Cubic NaPbTiBiO6 from first principles

NaPbTiBiO6 was modelled from NaSrZrBiO6 (F-43m) by replacing Zr by Ti, then replacing Sr by Pb.

Structure relaxed by HSE06 in the program VASP. Relaxed separately: r2SCAN (VASP), the machine-learned potential MACE-MPA-0 and rMS-RPBEl (VASP).

Computing times, on virtual CPUs of a shared Intel Xeon server
Method | k-points | One run
HSE06 (VASP) | 3×3×3 | 5.9 min on 6 CPUs
r2SCAN (VASP) | 5×5×5 | 2.1 min on 1 CPU
rMS-RPBEl (VASP) | 5×5×5 | 2 min on 1 CPU
mBJ (VASP) | 5×5×5 | 4.2 min on 1 CPU
DD-r2SCANH (VASP) | 3×3×3 | 4 min on 6 CPUs
MACE-MPA-0 | n/a | under 1 s on 1 CPU
One run is the wall time to compute the 10-atom cell from scratch, at fixed geometry with those k-points, plus any analysis of its bands, orbitals and charges, which differs between methods. One run of DD-r2SCANH (VASP) leaves out the run for its permittivity. Semilocal runs correct the energies, forces and stresses of HSE06 (VASP) for a coarse k-mesh, and a single run's time leaves them out.

A machine-learned potential finds that this structure, once disturbed, distorts and gains at least 43 meV per atom. Spin-orbit coupling is left out of the properties listed below, though the crystal holds Bi and Pb. rMS-RPBEl is a regularised meta-GGA “made simple”, meant for molecules on metals. rMS-RPBEl typically makes a semiconductor's gap 0.8 eV too narrow. The HSE06 k-mesh is coarse, which can put its gap about 0.05 eV off.

Cubic, F-43m (No. 216), with a = 8.004 Å
O 24g (0.007, 1/4, 3/4)
Na 4a (0, 0, 0)
Pb 4b (0, 0, 1/2)
Ti 4d (1/4, 1/4, 3/4)
Bi 4c (1/4, 1/4, 1/4)

Ti has 6 O at 1.94 Å; Bi has 6 O at 2.06 Å.

Property | HSE06 | r2SCAN | MACE-MPA-0 | rMS-RPBEl
Band gap (eV) | 2.52 | 1.34 | n/a | 0.90
Formation energy (eV/atom) | −1.681 | −1.850 | −1.776 | −1.472
Volume per atom (Å³) | 12.82 | 13.01 | 13.58 | 13.42
Harmonic-mean electron mass (m_e) | n/a | 0.351 | n/a | 0.338
Highest TO phonon at Γ (cm⁻¹) | n/a | n/a | 743 | n/a

At 0 K, PBEsol in the program VASP finds it unstable, with imaginary vibration at the zone centre (down to 162i cm⁻¹).